Relaxed structures: Cs2MnF5

In Cs2MnF5, every Cs atom was replaced by K, Rb or Tl. Each began in the structure of Cs2MnF5, and the atoms and the lattice relaxed within its symmetry.

Rb2MnF5 (P4/mmm), spin-polarized, relaxed in PBEsol (VASP):
{"group": "P4/mmm", "cell": {"a": 5.994, "c": 4.151}, "sites": [["F", "1b", 0, 0, 0.5], ["F", "4j", 0.2201, 0.2201, 0], ["Mn", "1a", 0, 0, 0], ["Rb", "2e", 0, 0.5, 0.5]]}

Rb2MnF5 (P4/mmm), held on the lattice of Cs2MnF5, spin-polarized, relaxed in PBEsol (VASP):
{"group": "P4/mmm", "cell": {"a": 6.285, "c": 4.27}, "sites": [["F", "1b", 0, 0, 0.5], ["F", "4j", 0.2099, 0.2099, 0], ["Mn", "1a", 0, 0, 0], ["Rb", "2e", 0, 0.5, 0.5]]}
